Relaxed structures: LiGaAsCl

Hydrostatic pressure was applied to LiGaAsCl. The atoms and the lattice relaxed at each pressure.

LiGaAsCl (I212121), at 1.5 GPa, relaxed in PBE:
{"group": "I2_12_12_1", "cell": {"a": 5.862, "b": 5.953, "c": 10.272}, "sites": [["As", "4a", 0.2176, 0, 0.25], ["Cl", "4b", 0.25, 0.4656, 0], ["Ga", "4c", 0, 0.25, 0.8279], ["Li", "4c", 0, 0.25, 0.4159]]}

LiGaAsCl (I212121), at 3 GPa, relaxed in PBE:
{"group": "I2_12_12_1", "cell": {"a": 5.805, "b": 5.932, "c": 9.962}, "sites": [["As", "4a", 0.2142, 0, 0.25], ["Cl", "4b", 0.25, 0.4653, 0], ["Ga", "4c", 0, 0.25, 0.8274], ["Li", "4c", 0, 0.25, 0.4202]]}

LiGaAsCl (I212121), at 6 GPa, relaxed in PBE:
{"group": "I2_12_12_1", "cell": {"a": 5.782, "b": 5.939, "c": 9.267}, "sites": [["As", "4a", 0.2119, 0, 0.25], ["Cl", "4b", 0.25, 0.4661, 0], ["Ga", "4c", 0, 0.25, 0.8257], ["Li", "4c", 0, 0.25, 0.4313]]}
